LaY5Sb3As3 (Cm)

LaY5Sb3As3 was modelled from LaY5Sb6 (C2/m) by replacing 50% of the Sb by As in an ordered pattern.

How was it computed?
We optimised the atoms and lattice with plane-wave r2SCAN in VASP, keeping the symmetry. For comparison we relaxed it with PBEsol (Quantum ESPRESSO) and the machine-learned potential PET-OMAD-S.

Computing times, on virtual CPUs of a shared Intel Xeon server
Method | k-points | One run
r2SCAN (VASP) | 6×6×5 | not given
r2SCAN (GPAW) | 6×6×5 | 21 min on 8 CPUs
PBEsol (Quantum ESPRESSO) | 6×6×5 | not given
MS-PBEl (VASP) | 6×6×5 | not given
HSE06 (VASP) | 6×6×6 | not given
PET-OMAD-S | n/a | under 1 s on 1 CPU
One run is the wall time to compute the 12-atom cell from scratch, at fixed geometry with those k-points, plus any analysis of its bands, orbitals and charges, which differs between methods. HSE06 (VASP) takes its exact exchange from every second k-point along each axis.

The density of states is a broadened average over interpolated bands, and can be 20% or more from the value at the Fermi level itself.

Where are the atoms?
The crystal is monoclinic (Cm). Its primitive cell in extended XYZ format, in Å:
12
Lattice="3.732 -6.4515 0.0123 3.732 6.4515 0.0123 -2.4722 0 7.0087" pbc="T T T"
Y 2.646 0 3.551
Y 1.329 -2.167 6.983
Y 1.329 2.167 6.983
Y 2.418 -4.318 3.556
Y 2.418 4.318 3.556
Sb 0.072 0 5.241
Sb 1.277 2.15 1.791
Sb 1.277 -2.15 1.791
As 4.933 0 1.804
As 3.717 -2.222 5.239
As 3.717 2.222 5.239
La 4.842 0 6.99

What does the calculation predict?
Formation energy (eV/atom): r2SCAN gives −1.596, PBEsol gives −1.365, PET-OMAD-S gives −1.340
Volume per atom (Å³): r2SCAN gives 28.16, PBEsol gives 26.95, PET-OMAD-S gives 27.02
Bulk modulus (GPa): PET-OMAD-S gives 65
Density of states within 0.4 eV of E_F (states/eV per atom): r2SCAN gives 0.11, PBEsol gives 0.17

It has no band gap in r2SCAN, and the states at the Fermi level are mainly Y d and Sb p. It has none in HSE06 either.

What is known of its stability?
At 0 K, PET-OMAD-S finds no imaginary vibration at the zone centre. Its r2SCAN energy of mixing from LaY5Sb6 and LaY5As6 in the C2/m structure is +32 meV/atom.